Relaxed structures: GaAl2Sb3

Films of GaAl2Sb3 with (11-20) faces were cut to different thicknesses. Each has the bulk's composition, and bare surfaces. Indices refer to the conventional cell of the ordered crystal (P3m1). On the cubic axes of the simpler crystal in which Al and Ga aren't told apart, (11-20) is of the type {110}. The in-plane lattice was held at the bulk's, and all atoms relaxed.

The (11-20) surface of GaAl2Sb3 (P3m1), 4.3 Å film, relaxed in r2SCAN (VASP):
12
Lattice="10.6781 0 0 0 7.5559 0 0 0 15.1749" pbc="T T F"
Sb 6.08 1.066 6.214
Sb 2.542 3.584 6.23
Sb 9.644 6.086 6.217
Ga 3.697 1.456 7.294
Al 0.144 3.97 7.319
Al 7.258 6.505 7.314
Al 0.144 0.192 7.856
Al 7.258 2.727 7.861
Ga 3.697 5.234 7.881
Sb 2.542 7.362 8.945
Sb 9.644 2.309 8.958
Sb 6.08 4.844 8.961

The (11-20) surface of GaAl2Sb3 (P3m1), 6.5 Å film, relaxed in r2SCAN (VASP):
18
Lattice="10.6781 0 0 0 7.5559 0 0 0 17.3497" pbc="T T F"
Sb 6.237 1.28 6.237
Sb 2.701 3.807 6.247
Sb 9.804 6.323 6.233
Ga 3.696 1.455 6.932
Al 0.143 3.98 6.943
Al 7.257 6.493 6.955
Al 6.944 2.26 8.675
Sb 9.653 2.316 8.675
Ga 3.379 4.812 8.675
Sb 6.081 4.829 8.675
Al 10.506 7.298 8.675
Sb 2.533 7.369 8.675
Ga 3.696 1.455 10.418
Al 0.143 3.98 10.407
Al 7.257 6.493 10.395
Sb 6.237 1.28 11.113
Sb 2.701 3.807 11.102
Sb 9.804 6.323 11.116

The (11-20) surface of GaAl2Sb3 (P3m1), 8.7 Å film, relaxed in r2SCAN (VASP):
24
Lattice="10.6781 0 0 0 7.5559 0 0 0 19.5246" pbc="T T F"
Sb 6.229 1.282 6.194
Sb 2.71 3.808 6.225
Sb 9.806 6.327 6.193
Ga 3.732 1.504 7.031
Al 0.189 4.044 7.037
Al 7.299 6.56 7.043
Al 7.005 2.36 8.532
Al 10.571 7.4 8.534
Ga 3.461 4.901 8.555
Sb 9.694 2.384 8.733
Sb 6.133 4.899 8.741
Sb 2.577 7.424 8.742
Sb 6.133 1.121 10.784
Sb 2.577 3.646 10.783
Sb 9.694 6.162 10.792
Ga 3.461 1.123 10.969
Al 10.571 3.622 10.991
Al 7.005 6.138 10.992
Al 0.189 0.266 12.487
Al 7.299 2.782 12.482
Ga 3.732 5.282 12.493
Sb 2.71 0.03 13.3
Sb 9.806 2.549 13.332
Sb 6.229 5.06 13.33
